Relaxed structures: BiRuO3

In BiRuO3, one Bi atom in 6 was replaced by Sn or Hf. All runs used one cell of 30 atoms, in which the atoms and the lattice relaxed.

Sn substituting for Bi in BiRuO3 (R3c), 1 in 6, relaxed in PBE (VASP):
30
Lattice="-5.7828 0 0 2.8914 5.0081 0 0 0 -12.634" pbc="T T T"
Ru -2.891 1.669 -11.856
O -1.567 0.295 -11.029
O -4.744 1.209 -11.029
O -2.364 3.503 -11.029
Bi 0 3.339 -10.812
Ru 0 0 -9.691
O -0.556 1.858 -8.957
O 1.561 3.598 -8.957
O -1.005 4.561 -8.957
Bi -2.891 1.669 -8.699
Ru 0 3.339 -7.67
O -2.271 0.143 -6.853
O -4.524 1.895 -6.853
O -1.879 2.97 -6.853
Sn 0 0 -6.539
Ru -2.891 1.669 -5.592
O -4.215 0.267 -4.806
O -1.016 1.224 -4.806
O -3.444 3.516 -4.806
Bi 0 3.339 -4.544
Ru 0 0 -3.488
O 0.539 1.824 -2.657
O -1.581 3.63 -2.657
O 1.043 4.562 -2.657
Bi -2.891 1.669 -2.378
Ru 0 3.339 -1.371
O -3.422 0.154 -0.526
O -1.314 1.967 -0.526
O -3.938 2.887 -0.526
Bi 0 0 -0.233

Hf substituting for Bi in BiRuO3 (R3c), 1 in 6, relaxed in PBE (VASP):
30
Lattice="-5.7686 0 0 2.8843 4.9957 0 0 0 -12.6338" pbc="T T T"
Ru -2.884 1.665 -11.836
O -1.558 0.265 -11.051
O -4.76 1.217 -11.051
O -2.335 3.514 -11.051
Bi 0 3.33 -10.851
Ru 0 0 -9.733
O -0.584 1.825 -8.931
O 1.595 3.578 -8.931
O -1.012 4.588 -8.931
Bi -2.884 1.665 -8.77
Ru 0 3.33 -7.678
O -2.063 0.075 -6.831
O -4.672 1.749 -6.831
O -1.918 3.172 -6.831
Hf 0 0 -6.374
Ru -2.884 1.665 -5.667
O -4.222 0.251 -4.834
O -0.991 1.214 -4.834
O -3.44 3.53 -4.834
Bi 0 3.33 -4.518
Ru 0 0 -3.462
O 0.535 1.827 -2.654
O -1.57 3.619 -2.654
O 1.035 4.546 -2.654
Bi -2.884 1.665 -2.371
Ru 0 3.33 -1.346
O -3.414 0.168 -0.523
O -1.323 1.955 -0.523
O -3.916 2.872 -0.523
Bi 0 0 -0.278
